Orthorhombic YScAl2N4 from first principles

YScAl2N4 was modelled from YSc3N4 (Cmmm; itself made from ScN by substitution) by replacing 66.7% of the Sc by Al in an ordered pattern.

How was it computed?
Quantum ESPRESSO relaxed the cell in PBEsol, with GBRV 1.5 ultrasoft PBEsol pseudopotentials, cutoffs of 40 Ry for the orbitals and 320 Ry for the density, and Gaussian smearing of 0.02 eV. That geometry also served for the hybrid HSE03 (VASP) and mBJ (VASP). A copy was also relaxed with the machine-learned potential SevenNet-l3i5.

Computing times, on virtual CPUs of a shared server
Method | k-points | One run
PBEsol (Quantum ESPRESSO) | 5×5×7 | 1.7 min on 1 CPU
mBJ (VASP) | 5×5×7 | not given
HSE03 (VASP) | 3×3×4 | not given
SevenNet-l3i5 | n/a | 1.4 s on 1 CPU
One run is the wall time to compute the 8-atom cell from scratch, at fixed geometry with those k-points, plus any analysis of its bands, orbitals and charges, which differs between methods.

A machine-learned potential finds that this structure, once disturbed, distorts and gains at least 95 meV per atom.

Where are the atoms?
The crystal is orthorhombic, Cmmm (No. 65), with a = 6.273 Å, b = 8.859 Å, c = 3.134 Å. Its sites are N 4i (0, 0.256, 0), 4h (0.262, 0, 1/2); Al 4f (1/4, 1/4, 1/2); Sc 2b (0, 1/2, 0); Y 2a (0, 0, 0). Y has 6 N at 2.27 Å; Sc has 6 N at 2.16 Å; Al has 6 N at 2.22 Å.

What does the calculation predict?
Property | Method and value
Band gap (eV) | PBEsol gives 0.68, HSE03 gives 1.67, mBJ gives 1.73
Formation energy (eV/atom) | PBEsol gives −1.354, SevenNet-l3i5 gives −1.219
Volume per atom (Å³) | PBEsol gives 10.89, SevenNet-l3i5 gives 11.16
Harmonic-mean electron mass (m_e) | PBEsol gives 0.222, mBJ gives 0.366
Harmonic-mean hole mass (m_e) | PBEsol gives 0.26, mBJ gives 0.37

In PBEsol the gap is direct; the valence edge is mainly N p; the conduction edge is mainly Y d and Sc d.

What is known of its stability?
At 0 K, PBEsol finds it unstable, with imaginary vibration at the zone centre (down to 192i cm⁻¹).